Relaxed structures: Ba2TaN3

Films of Ba2TaN3 with (001) faces were cut to different thicknesses. Each has the bulk's composition, and bare surfaces. The in-plane lattice was held at the bulk's, and all atoms relaxed.

Ba2TaN3 (C2/c), relaxed in HSE06:
{"group": "C2/c", "cell": {"a": 6.174, "b": 11.841, "c": 13.278, "beta": 91.09}, "sites": [["Ba", "8f", 0.2426, 0.114, 0.9235], ["Ba", "8f", 0.2481, 0.3031, 0.6398], ["N", "4e", 0, 0.0053, 0.75], ["N", "4e", 0, 0.4427, 0.25], ["N", "8f", 0.1905, 0.3426, 0.8727], ["N", "8f", 0.2246, 0.0907, 0.5509], ["Ta", "8f", 0.2406, 0.4963, 0.834]]}

Ba2TaN3 (C2/c), relaxed in PBEsol:
{"group": "C2/c", "cell": {"a": 6.122, "b": 11.719, "c": 13.171, "beta": 91.41}, "sites": [["Ba", "8f", 0.2418, 0.1139, 0.9236], ["Ba", "8f", 0.2475, 0.1984, 0.3589], ["N", "4e", 0, 0.0036, 0.75], ["N", "4e", 0, 0.4337, 0.25], ["N", "8f", 0.1811, 0.3421, 0.8728], ["N", "8f", 0.2201, 0.0904, 0.549], ["Ta", "8f", 0.2382, 0.4972, 0.8336]]}

Ba2TaN3 (C2/c), relaxed in r2SCAN:
{"group": "C2/c", "cell": {"a": 6.172, "b": 11.853, "c": 13.304, "beta": 91.18}, "sites": [["Ba", "8f", 0.2435, 0.1141, 0.9238], ["Ba", "8f", 0.2497, 0.1976, 0.3591], ["N", "4e", 0, 0.007, 0.75], ["N", "4e", 0, 0.4404, 0.25], ["N", "8f", 0.191, 0.3427, 0.8714], ["N", "8f", 0.2256, 0.0903, 0.5503], ["Ta", "8f", 0.2403, 0.497, 0.8336]]}

The (001) surface of Ba2TaN3 (C2/c), 6.6 Å film, relaxed in HSE06:
12
Lattice="6.1734 0 0 -3.0867 5.9207 0 0 0 18.2923" pbc="T T F"
N 1.17 1.124 6.676
Ba 4.764 1.544 6.855
N -1.138 3.959 7.692
Ba 1.536 3.473 7.843
Ta -1.528 5.846 8.059
N 3.005 0.809 9.146
N 3.005 5.907 9.146
Ta 1.365 5.846 10.233
Ba -1.7 3.473 10.449
N 0.974 3.959 10.6
Ba 1.246 1.544 11.438
N 4.84 1.124 11.616

The (001) surface of Ba2TaN3 (C2/c), 6.6 Å film, relaxed in PBEsol:
12
Lattice="6.1215 0 0 -3.0608 5.8595 0 0 0 18.2923" pbc="T T F"
N 1.154 1.107 6.673
Ba 4.721 1.514 6.874
N -1.096 3.9 7.71
Ba 1.541 3.426 7.864
Ta -1.5 5.789 8.072
N 6.04 0.005 9.146
N 2.98 0.874 9.146
Ta 1.338 5.789 10.221
Ba -1.704 3.426 10.428
N 0.934 3.9 10.582
Ba 1.238 1.514 11.418
N 4.805 1.107 11.62

The (001) surface of Ba2TaN3 (C2/c), 6.6 Å film, relaxed in r2SCAN:
12
Lattice="6.1729 0 0 -3.0865 5.9273 0 0 0 18.2923" pbc="T T F"
N 1.182 1.119 6.663
Ba 4.751 1.541 6.845
N -1.146 3.959 7.695
Ba 1.545 3.476 7.84
Ta -1.527 5.855 8.059
N 6.091 0.005 9.146
N 3.005 0.818 9.146
Ta 1.364 5.855 10.233
Ba -1.709 3.476 10.453
N 0.983 3.959 10.597
Ba 1.258 1.541 11.447
N 4.827 1.119 11.629

The (001) surface of Ba2TaN3 (C2/c), 13.2 Å film, relaxed in HSE06:
24
Lattice="6.1734 0 0 -3.0867 5.9207 0 0 0 24.8755" pbc="T T F"
N 1.148 1.113 6.643
Ba 4.756 1.552 6.803
N -1.12 3.944 7.659
Ba 1.533 3.416 7.887
Ta -1.532 5.821 8.013
N 3.012 0.771 9.068
N 6.128 0.002 9.171
Ta 1.364 5.885 10.195
Ba -1.666 3.565 10.577
N 1.029 4.058 10.71
Ba 1.355 1.309 11.454
N 4.638 1.042 11.744
N -1.878 4.879 13.131
Ba 1.405 4.611 13.422
N 1.73 1.862 14.166
Ba 4.426 2.356 14.298
Ta 1.396 0.036 14.68
N 2.805 5.919 15.704
N -0.252 5.149 15.808
Ta 4.292 0.1 16.862
Ba 1.227 2.504 16.989
N 3.88 1.976 17.216
Ba -1.996 4.369 18.072
N 1.612 4.808 18.232

The (001) surface of Ba2TaN3 (C2/c), 13.2 Å film, relaxed in PBEsol:
24
Lattice="6.1215 0 0 -3.0608 5.8595 0 0 0 24.8755" pbc="T T F"
N 1.142 1.08 6.66
Ba 4.725 1.51 6.852
N -1.057 3.872 7.716
Ba 1.551 3.355 7.942
Ta -1.502 5.749 8.05
N 2.971 0.833 9.104
N 3.002 5.857 9.173
Ta 1.335 5.826 10.208
Ba -1.666 3.512 10.584
N 0.991 4 10.735
Ba 1.333 1.294 11.456
N 4.62 1.027 11.767
N -1.883 4.833 13.108
Ba 1.403 4.565 13.419
N 1.745 1.86 14.141
Ba 4.403 2.348 14.291
Ta 1.401 0.034 14.668
N 5.856 0.002 15.702
N -0.234 5.027 15.772
Ta 4.239 0.11 16.825
Ba 1.185 2.505 16.934
N 3.793 1.988 17.16
Ba -1.988 4.35 18.024
N 1.594 4.78 18.215

The (001) surface of Ba2TaN3 (C2/c), 13.2 Å film, relaxed in r2SCAN:
24
Lattice="6.1729 0 0 -3.0865 5.9273 0 0 0 24.8755" pbc="T T F"
N 1.161 1.106 6.621
Ba 4.745 1.547 6.785
N -1.128 3.942 7.658
Ba 1.542 3.417 7.878
Ta -1.531 5.827 8.005
N 3.011 0.778 9.059
N 6.128 0.018 9.161
Ta 1.364 5.894 10.187
Ba -1.676 3.564 10.567
N 1.039 4.059 10.697
Ba 1.362 1.313 11.449
N 4.629 1.039 11.746
N -1.869 4.888 13.129
Ba 1.398 4.614 13.427
N 1.721 1.869 14.178
Ba 4.435 2.363 14.308
Ta 1.396 0.034 14.688
N 2.805 5.909 15.715
N -0.252 5.149 15.816
Ta 4.29 0.1 16.87
Ba 1.217 2.51 16.997
N 3.888 1.986 17.218
Ba -1.986 4.381 18.091
N 1.599 4.821 18.254

The (001) surface of Ba2TaN3 (C2/c), 19.7 Å film, relaxed in HSE06:
36
Lattice="6.1734 0 0 -3.0867 5.9207 0 0 0 31.4588" pbc="T T F"
N 1.135 1.131 6.622
Ba 4.742 1.566 6.78
N -1.134 3.96 7.624
Ba 1.516 3.438 7.853
Ta -1.543 5.835 7.987
N 3.007 0.775 9.042
N 6.122 0.015 9.153
Ta 1.356 5.894 10.177
Ba -1.678 3.575 10.551
N 1.022 4.065 10.679
Ba 1.347 1.322 11.408
N 4.623 1.052 11.728
N -1.896 4.858 13.092
Ba 1.394 4.582 13.402
N 1.712 1.865 14.106
Ba 4.408 2.345 14.272
Ta 1.383 0.046 14.624
N -0.245 5.219 15.729
N 2.841 5.871 15.729
Ta 4.3 0.046 16.835
Ba 1.275 2.345 17.186
N 3.971 1.865 17.353
Ba -1.884 4.582 18.056
N 1.405 4.858 18.367
N 1.059 1.052 19.731
Ba 4.336 1.322 20.05
N -1.512 4.065 20.779
Ba 1.188 3.575 20.908
Ta -1.847 5.894 21.282
N 5.734 0.015 22.305
N 2.675 0.775 22.417
Ta 1.053 5.835 23.471
Ba 4.167 3.438 23.606
N 0.644 3.96 23.834
Ba 0.941 1.566 24.679
N 4.548 1.131 24.837

The (001) surface of Ba2TaN3 (C2/c), 19.7 Å film, relaxed in PBEsol:
36
Lattice="6.1215 0 0 -3.0608 5.8595 0 0 0 31.4588" pbc="T T F"
N 1.142 1.101 6.663
Ba 4.722 1.526 6.855
N -1.059 3.891 7.707
Ba 1.546 3.379 7.935
Ta -1.503 5.767 8.049
N 2.976 0.841 9.104
N 6.065 0.016 9.178
Ta 1.339 5.841 10.215
Ba -1.668 3.526 10.583
N 0.993 4.013 10.731
Ba 1.337 1.311 11.439
N 4.619 1.044 11.775
N -1.894 4.82 13.091
Ba 1.398 4.542 13.424
N 1.758 1.863 14.113
Ba 4.4 2.344 14.296
Ta 1.391 0.048 14.636
N -0.243 5.079 15.729
N 2.818 5.841 15.729
Ta 4.245 0.048 16.822
Ba 1.235 2.344 17.163
N 3.877 1.863 17.346
Ba -1.884 4.542 18.035
N 1.407 4.82 18.368
N 1.016 1.044 19.683
Ba 4.298 1.311 20.02
N -1.48 4.013 20.728
Ba 1.182 3.526 20.876
Ta -1.825 5.841 21.244
N 5.691 0.016 22.281
N 2.66 0.841 22.355
Ta 1.016 5.767 23.41
Ba 4.089 3.379 23.523
N 0.573 3.891 23.752
Ba 0.914 1.526 24.604
N 4.494 1.101 24.796

The (001) surface of Ba2TaN3 (C2/c), 19.7 Å film, relaxed in r2SCAN:
36
Lattice="6.1729 0 0 -3.0865 5.9273 0 0 0 31.4588" pbc="T T F"
N 1.154 1.126 6.592
Ba 4.737 1.562 6.754
N -1.137 3.96 7.616
Ba 1.532 3.441 7.837
Ta -1.536 5.843 7.972
N 3.012 0.785 9.026
N 6.126 0.034 9.136
Ta 1.361 5.904 10.161
Ba -1.684 3.574 10.532
N 1.035 4.067 10.66
Ba 1.359 1.326 11.398
N 4.619 1.05 11.723
N -1.885 4.868 13.081
Ba 1.39 4.586 13.398
N 1.708 1.869 14.117
Ba 4.422 2.355 14.282
Ta 1.385 0.041 14.625
N -0.245 5.207 15.729
N 2.841 5.86 15.729
Ta 4.298 0.041 16.833
Ba 1.261 2.355 17.177
N 3.975 1.869 17.342
Ba -1.881 4.586 18.061
N 1.395 4.868 18.378
N 1.063 1.05 19.735
Ba 4.324 1.326 20.06
N -1.526 4.067 20.799
Ba 1.193 3.574 20.926
Ta -1.851 5.904 21.297
N 5.729 0.034 22.323
N 2.67 0.785 22.433
Ta 1.046 5.843 23.486
Ba 4.15 3.441 23.622
N 0.646 3.96 23.843
Ba 0.946 1.562 24.705
N 4.529 1.126 24.867
